Relaxed structures: WMo2

In WMo2, every Mo atom was replaced by Ti, Nb or Ta. Each began in the structure of WMo2, and the atoms and the lattice relaxed within its symmetry.

WTi2 (P-1), relaxed in r2SCAN (VASP):
{"group": "P-1", "cell": {"a": 2.807, "b": 5.348, "c": 6.94, "alpha": 76.55, "beta": 81.68, "gamma": 78.25}, "sites": [["Ti", "2i", 0.1842, 0.2358, 0.4985], ["Ti", "2i", 0.4006, 0.4143, 0.8341], ["W", "2i", 0.069, 0.0824, 0.1613]]}

WTi2 (P-1), relaxed in PBEsol (VASP):
{"group": "P-1", "cell": {"a": 2.77, "b": 5.281, "c": 6.893, "alpha": 76.65, "beta": 81.68, "gamma": 78.53}, "sites": [["Ti", "2i", 0.1921, 0.2362, 0.499], ["Ti", "2i", 0.3977, 0.4157, 0.8354], ["W", "2i", 0.0722, 0.0827, 0.1626]]}

WNb2 (P-1), relaxed in r2SCAN (VASP):
{"group": "P-1", "cell": {"a": 2.819, "b": 5.396, "c": 7.059, "alpha": 78.02, "beta": 82.24, "gamma": 80.09}, "sites": [["Nb", "2i", 0.2489, 0.2456, 0.5012], ["Nb", "2i", 0.4154, 0.4154, 0.8369], ["W", "2i", 0.0826, 0.0815, 0.1631]]}

WNb2 (P-1), relaxed in PBEsol (VASP):
{"group": "P-1", "cell": {"a": 2.793, "b": 5.35, "c": 7.011, "alpha": 78.22, "beta": 82.38, "gamma": 80.03}, "sites": [["Nb", "2i", 0.2502, 0.2459, 0.501], ["Nb", "2i", 0.4159, 0.4156, 0.8366], ["W", "2i", 0.0831, 0.0817, 0.1634]]}

WTa2 (P-1), relaxed in r2SCAN (VASP):
{"group": "P-1", "cell": {"a": 2.84, "b": 5.376, "c": 7.093, "alpha": 77.69, "beta": 81.86, "gamma": 79.82}, "sites": [["Ta", "2i", 0.2376, 0.2457, 0.5014], ["Ta", "2i", 0.4093, 0.4145, 0.8365], ["W", "2i", 0.08, 0.083, 0.1643]]}

WTa2 (P-1), relaxed in PBEsol (VASP):
{"group": "P-1", "cell": {"a": 2.814, "b": 5.347, "c": 7.043, "alpha": 77.77, "beta": 82.04, "gamma": 79.85}, "sites": [["Ta", "2i", 0.2403, 0.2462, 0.501], ["Ta", "2i", 0.411, 0.4147, 0.8362], ["W", "2i", 0.0808, 0.0828, 0.1643]]}

WNb2 (P-1), held on the lattice of WMo2, relaxed in r2SCAN (VASP):
{"group": "P-1", "cell": {"a": 2.739, "b": 5.245, "c": 6.884, "alpha": 78.01, "beta": 82.38, "gamma": 79.97}, "sites": [["Nb", "2i", 0.2523, 0.2466, 0.501], ["Nb", "2i", 0.4167, 0.4164, 0.8358], ["W", "2i", 0.0837, 0.0818, 0.1639]]}

WNb2 (P-1), held on the lattice of WMo2, relaxed in PBEsol (VASP):
{"group": "P-1", "cell": {"a": 2.719, "b": 5.212, "c": 6.842, "alpha": 77.98, "beta": 82.35, "gamma": 79.93}, "sites": [["Nb", "2i", 0.2527, 0.2469, 0.501], ["Nb", "2i", 0.4168, 0.4163, 0.8356], ["W", "2i", 0.0841, 0.082, 0.1642]]}
